Relaxed structures: SnS2

In SnS2, one Sn atom in 9 was replaced by In or Sb. All runs used one cell of 27 atoms, in which the atoms and the lattice relaxed.

In substituting for Sn in SnS2 (P-3m1), 1 in 9, relaxed in PBE+D3(BJ) (VASP):
{"group": "R-3m", "cell": {"a": 11.076, "c": 16.798}, "sites": [["In", "3a", 0, 0, 0], ["S", "18h", 0.1066, 0.5533, 0.5791], ["S", "18h", 0.1108, 0.2215, 0.5793], ["S", "18h", 0.1108, 0.5554, 0.9129], ["Sn", "6c", 0, 0, 0.3332], ["Sn", "18f", 0, 0.3327, 0]]}
